Relaxed structures: Ba2ZnS3

Biaxial strain was applied to Ba2ZnS3 in the (001) plane. Positive strain is tensile. The atoms and the rest of the lattice relaxed, so that the only stress is the imposed one.

Ba2ZnS3 (Pnma), relaxed in HSE06:
{"group": "Pnma", "cell": {"a": 12.071, "b": 4.218, "c": 12.67}, "sites": [["Ba", "4c", 0.0099, 0.75, 0.8252], ["Ba", "4c", 0.1733, 0.75, 0.483], ["S", "4c", 0.0602, 0.25, 0.6401], ["S", "4c", 0.1355, 0.75, 0.0541], ["S", "4c", 0.2249, 0.25, 0.2927], ["Zn", "4c", 0.2449, 0.25, 0.6974]]}

Ba2ZnS3 (Pnma), -0.8% biaxial strain in the (001) plane, relaxed in HSE06:
{"group": "Pnma", "cell": {"a": 11.972, "b": 4.186, "c": 12.744}, "sites": [["Ba", "4c", 0.0104, 0.75, 0.8252], ["Ba", "4c", 0.173, 0.75, 0.4829], ["S", "4c", 0.0595, 0.25, 0.6403], ["S", "4c", 0.1355, 0.75, 0.054], ["S", "4c", 0.2243, 0.25, 0.2931], ["Zn", "4c", 0.2452, 0.25, 0.6975]]}

Ba2ZnS3 (Pnma), -0.8% biaxial strain in the (001) plane, relaxed in PBEsol:
{"group": "Pnma", "cell": {"a": 11.801, "b": 4.122, "c": 12.556}, "sites": [["Ba", "4c", 0.0116, 0.75, 0.8258], ["Ba", "4c", 0.1732, 0.75, 0.4826], ["S", "4c", 0.0584, 0.25, 0.6402], ["S", "4c", 0.135, 0.75, 0.0523], ["S", "4c", 0.2229, 0.25, 0.2931], ["Zn", "4c", 0.2454, 0.25, 0.6974]]}

Ba2ZnS3 (Pnma), -0.8% biaxial strain in the (001) plane, relaxed in r2SCAN:
{"group": "Pnma", "cell": {"a": 11.996, "b": 4.182, "c": 12.74}, "sites": [["Ba", "4c", 0.0114, 0.75, 0.8257], ["Ba", "4c", 0.1731, 0.75, 0.4815], ["S", "4c", 0.0601, 0.25, 0.6401], ["S", "4c", 0.1357, 0.75, 0.0534], ["S", "4c", 0.2239, 0.25, 0.2911], ["Zn", "4c", 0.2452, 0.25, 0.6961]]}

Ba2ZnS3 (Pnma), +0.8% biaxial strain in the (001) plane, relaxed in HSE06:
{"group": "Pnma", "cell": {"a": 12.165, "b": 4.253, "c": 12.595}, "sites": [["Ba", "4c", 0.0095, 0.75, 0.8251], ["Ba", "4c", 0.1736, 0.75, 0.4832], ["S", "4c", 0.061, 0.25, 0.6399], ["S", "4c", 0.1354, 0.75, 0.0542], ["S", "4c", 0.2254, 0.25, 0.2922], ["Zn", "4c", 0.2447, 0.25, 0.6973]]}

Ba2ZnS3 (Pnma), +0.8% biaxial strain in the (001) plane, relaxed in PBEsol:
{"group": "Pnma", "cell": {"a": 11.992, "b": 4.188, "c": 12.401}, "sites": [["Ba", "4c", 0.0103, 0.75, 0.8255], ["Ba", "4c", 0.1739, 0.75, 0.4828], ["S", "4c", 0.0594, 0.25, 0.6396], ["S", "4c", 0.1352, 0.75, 0.0525], ["S", "4c", 0.2248, 0.25, 0.2919], ["Zn", "4c", 0.2443, 0.25, 0.697]]}

Ba2ZnS3 (Pnma), +0.8% biaxial strain in the (001) plane, relaxed in r2SCAN:
{"group": "Pnma", "cell": {"a": 12.189, "b": 4.25, "c": 12.588}, "sites": [["Ba", "4c", 0.0104, 0.75, 0.8255], ["Ba", "4c", 0.1738, 0.75, 0.4818], ["S", "4c", 0.0615, 0.25, 0.6396], ["S", "4c", 0.1356, 0.75, 0.0536], ["S", "4c", 0.2252, 0.25, 0.2901], ["Zn", "4c", 0.2444, 0.25, 0.6958]]}

Ba2ZnS3 (Pnma), +1.6% biaxial strain in the (001) plane, relaxed in HSE06:
{"group": "Pnma", "cell": {"a": 12.262, "b": 4.287, "c": 12.522}, "sites": [["Ba", "4c", 0.0092, 0.75, 0.825], ["Ba", "4c", 0.1741, 0.75, 0.4835], ["S", "4c", 0.0619, 0.25, 0.6398], ["S", "4c", 0.1351, 0.75, 0.0544], ["S", "4c", 0.2258, 0.25, 0.2917], ["Zn", "4c", 0.2445, 0.25, 0.6971]]}

Ba2ZnS3 (Pnma), +1.6% biaxial strain in the (001) plane, relaxed in PBEsol:
{"group": "Pnma", "cell": {"a": 12.087, "b": 4.221, "c": 12.323}, "sites": [["Ba", "4c", 0.0098, 0.75, 0.8253], ["Ba", "4c", 0.1744, 0.75, 0.4829], ["S", "4c", 0.0601, 0.25, 0.6392], ["S", "4c", 0.1351, 0.75, 0.0527], ["S", "4c", 0.2256, 0.25, 0.2913], ["Zn", "4c", 0.2439, 0.25, 0.6968]]}

Ba2ZnS3 (Pnma), +1.6% biaxial strain in the (001) plane, relaxed in r2SCAN:
{"group": "Pnma", "cell": {"a": 12.286, "b": 4.283, "c": 12.512}, "sites": [["Ba", "4c", 0.01, 0.75, 0.8253], ["Ba", "4c", 0.1742, 0.75, 0.482], ["S", "4c", 0.0623, 0.25, 0.6394], ["S", "4c", 0.1355, 0.75, 0.0538], ["S", "4c", 0.2258, 0.25, 0.2897], ["Zn", "4c", 0.2442, 0.25, 0.6956]]}

Ba2ZnS3 (Pnma), +1.6% biaxial strain in the (001) plane, other dimensions held, relaxed in HSE06:
{"group": "Pnma", "cell": {"a": 12.262, "b": 4.287, "c": 12.663}, "sites": [["Ba", "4c", 0.0088, 0.75, 0.8245], ["Ba", "4c", 0.174, 0.75, 0.4836], ["S", "4c", 0.062, 0.25, 0.6399], ["S", "4c", 0.1355, 0.75, 0.0554], ["S", "4c", 0.2261, 0.25, 0.2922], ["Zn", "4c", 0.2445, 0.25, 0.6972]]}

Ba2ZnS3 (Pnma), +1.6% biaxial strain in the (001) plane, other dimensions held, relaxed in PBEsol:
{"group": "Pnma", "cell": {"a": 12.087, "b": 4.221, "c": 12.479}, "sites": [["Ba", "4c", 0.0096, 0.75, 0.825], ["Ba", "4c", 0.1741, 0.75, 0.4829], ["S", "4c", 0.0603, 0.25, 0.6396], ["S", "4c", 0.1354, 0.75, 0.0534], ["S", "4c", 0.2255, 0.25, 0.2917], ["Zn", "4c", 0.2442, 0.25, 0.6968]]}

Ba2ZnS3 (Pnma), +1.6% biaxial strain in the (001) plane, other dimensions held, relaxed in r2SCAN:
{"group": "Pnma", "cell": {"a": 12.286, "b": 4.283, "c": 12.659}, "sites": [["Ba", "4c", 0.0097, 0.75, 0.8249], ["Ba", "4c", 0.1741, 0.75, 0.4821], ["S", "4c", 0.0624, 0.25, 0.6396], ["S", "4c", 0.1358, 0.75, 0.0547], ["S", "4c", 0.2259, 0.25, 0.2901], ["Zn", "4c", 0.2443, 0.25, 0.6957]]}
